Trigonal InAuP2 from first principles

This crystal was built from InAlSb2 (R3m; itself made from InSb by substitution) by replacing Sb by P, then replacing Al by Au.

How was it computed?
VASP relaxed the cell in PBEsol, with PBE PAW potentials (P, In_d, Au), a 450 eV cutoff, Gaussian smearing of 0.1 eV. A copy was also relaxed with the machine-learned potential PET-OMAD-S.

Computing times, on virtual CPUs of a shared server
Method | k-points | One run
PBEsol (VASP) | 11×11×11 | 3 min on 1 CPU
r2SCAN (VASP) | 11×11×11 | 6.1 min on 2 CPUs
PET-OMAD-S | n/a | under 1 s on 1 CPU
One run is the wall time to compute the 4-atom cell from scratch, at fixed geometry with those k-points, plus any analysis of its bands, orbitals and charges, which differs between methods.

The density of states is a broadened average over interpolated bands, and can be 20% or more from the value at the Fermi level itself. The formation energy's elemental references include orthorhombic P. The Fermi velocity is from interpolated bands, which at times puts it 10 to 20% too low.

Where are the atoms?
data_InAuP2
_symmetry_space_group_name_H-M 'R3m'
_symmetry_Int_Tables_number 160
_cell_length_a 4.014
_cell_length_b 4.014
_cell_length_c 19.712
_cell_angle_alpha 90
_cell_angle_beta 90
_cell_angle_gamma 120
loop_
_atom_site_label
_atom_site_fract_x
_atom_site_fract_y
_atom_site_fract_z
Au1 0 0 0.0024
In1 0 0 0.4985
P1 0 0 0.8805
P2 0 0 0.3686

What does the calculation predict?
Formation energy (eV/atom): PBEsol gives 0.093, PET-OMAD-S gives 0.075
Volume per atom (Å³): PBEsol gives 22.92, PET-OMAD-S gives 22.77
Bulk modulus (GPa): PET-OMAD-S gives 81
Density of states at E_F (states/eV per atom): PBEsol gives 0.54
Mean Fermi velocity (10⁵ m/s): PBEsol gives 6.2

It has no band gap in PBEsol.

What is known of its stability?
At 0 K, PET-OMAD-S finds no imaginary vibration in a supercell of 32 atoms. In PBEsol it is unstable against its elements.